TiNi6P4 (P-6m2)

This crystal was derived from ScNi6P4 (P-6m2) by replacing Sc by Ti.

Our DFT code relaxed the cell in r2SCAN, with our DFT code's soft PAW datasets, plane waves to 500 eV, Gaussian smearing of 0.1 eV. That geometry also served for the hybrid HSE06 (our DFT code). A copy was also relaxed with PBEsol (our DFT code) and the machine-learned potential SevenNet-l3i5.

Computing times, on virtual CPUs of a shared AMD EPYC server
Method | k-points | One run
r2SCAN (our DFT code) | 5×5×8 | 61 s on 1 CPU
PBEsol (our DFT code) | 5×5×8 | 34 s on 1 CPU
r2SCAN-L (VASP) | 5×5×8 | not given
TPSS (VASP) | 5×5×8 | not given
HSE06 (our DFT code) | 5×5×8 | 1.9 min on 4 CPUs
SevenNet-l3i5 | n/a | under 1 s on 1 CPU
One run is the wall time to compute the 11-atom cell from scratch, at fixed geometry with those k-points, plus any analysis of its bands, orbitals and charges, which differs between methods.

The properties listed below are for a state with no moment on Ni. The formation energy's elemental references include orthorhombic P. HSE06 tends to make a metal's bands too wide and its moments too large, so a GGA is often nearer to measurement. The density of states is a broadened average over interpolated bands, and can be 20% or more from the value at the Fermi level itself.

Property | r2SCAN | HSE06 | PBEsol | SevenNet-l3i5
Formation energy (eV/atom) | −0.619 | n/a | −0.685 | −0.665
Volume per atom (Å³) | 11.55 | n/a | 11.38 | 11.69
Bulk modulus (GPa) | n/a | n/a | 210 | 205
Density of states within 0.4 eV of E_F (states/eV per atom) | 0.60 | 0.41 | 0.65 | n/a
Shear modulus (GPa) | n/a | n/a | 49 | 48
Debye temperature from elasticity (K) | n/a | n/a | 396 | 394
Highest phonon at Γ (cm⁻¹) | n/a | n/a | 448 | 443

It has no band gap in r2SCAN, and the states at the Fermi level are mainly Ni d and Ti d. It has none in HSE06 either.

At 0 K, SevenNet-l3i5 finds no imaginary vibration in a supercell of 22 atoms.

Hexagonal, P-6m2 (No. 187), with a = 6.593 Å, c = 3.374 Å
P 1a (0, 0, 0), 3k (0.0232, 0.5116, 1/2)
Ti 1e (2/3, 1/3, 0)
Ni 3j (0.2030, 0.4059, 0), 3k (0.2656, 0.1328, 1/2)